Relaxed structures: TiCl3

Sheets with different numbers of (0001) layers were taken from layered TiCl3, stacked as in the bulk. Each sheet stands free in vacuum, and its atoms and in-plane lattice relaxed.

TiCl3 (R-3), spin-polarized, relaxed in PBE+D3(BJ) (VASP):
{"group": "R-3", "cell": {"a": 5.944, "c": 17.522}, "sites": [["Cl", "18f", 0.0003, 0.3411, 0.9198], ["Ti", "6c", 0, 0, 0.3334]]}
